Relaxed structures: Y2PtPdBi2

Films of Y2PtPdBi2 with (11-20) faces were cut to different thicknesses. Each has the bulk's composition, and bare surfaces. Indices refer to the conventional cell of the ordered crystal (R3m). On the cubic axes of the simpler crystal in which Pd and Pt aren't told apart, (11-20) is of the type {110}. The in-plane lattice was held at the bulk's, and all atoms relaxed.

The (11-20) surface of Y2PtPdBi2 (R3m), 4.7 Å film, relaxed in PBEsol (GPAW):
12
Lattice="8.1148 0.0022 0 -2.7148 7.6597 0 0 0 15.3466" pbc="T T F"
Bi 4.058 0.016 6.292
Bi -1.346 3.813 6.361
Pd -1.353 6.71 6.616
Y 1.353 1.927 6.699
Pt 4.015 2.882 6.714
Y 4.066 5.72 6.663
Y -0.004 5.757 8.648
Pt 2.658 6.712 8.633
Y 5.423 1.89 8.684
Pd 0.004 2.881 8.731
Bi -2.704 7.643 8.986
Bi 2.7 3.846 9.054

The (11-20) surface of Y2PtPdBi2 (R3m), 7.0 Å film, relaxed in PBEsol (GPAW):
18
Lattice="8.1148 0.0022 0 -2.7148 7.6597 0 0 0 17.6932" pbc="T T F"
Bi -1.327 3.802 6.309
Bi 1.385 7.643 6.298
Y 1.381 1.905 6.557
Y 4.076 5.716 6.583
Pd -1.345 6.704 6.647
Pt 4.026 2.88 6.688
Bi 8.068 0.063 8.847
Y 5.365 1.93 8.847
Pd -0.003 2.877 8.847
Bi 2.589 3.882 8.847
Y -0.055 5.791 8.847
Pt 2.705 6.686 8.847
Pt 4.026 2.88 11.005
Pd -1.345 6.704 11.046
Y 1.381 1.905 11.136
Y 4.076 5.716 11.11
Bi -1.327 3.802 11.385
Bi 1.385 7.643 11.396

The (11-20) surface of Y2PtPdBi2 (R3m), 9.4 Å film, relaxed in PBEsol (GPAW):
24
Lattice="8.1148 0.0022 0 -2.7148 7.6597 0 0 0 20.0399" pbc="T T F"
Bi -1.318 3.795 6.318
Bi 1.392 7.64 6.305
Y 1.383 1.912 6.59
Y 4.068 5.712 6.6
Pd -1.343 6.702 6.638
Pt 4.039 2.872 6.698
Y 5.389 1.934 8.824
Pd -0.002 2.881 8.837
Y -0.043 5.764 8.786
Pt 2.682 6.699 8.822
Bi 8.094 0.034 8.853
Bi 2.644 3.855 8.889
Bi 4.001 0.025 11.151
Pt 4.039 2.869 11.217
Bi 6.736 3.864 11.187
Y 4.032 5.763 11.216
Pd -1.359 6.711 11.203
Y 1.314 1.934 11.253
Pt 2.682 6.702 13.342
Y 5.426 1.883 13.44
Pd 0.015 2.872 13.401
Y 0.026 5.742 13.45
Bi 2.749 3.81 13.735
Bi -2.675 7.625 13.722
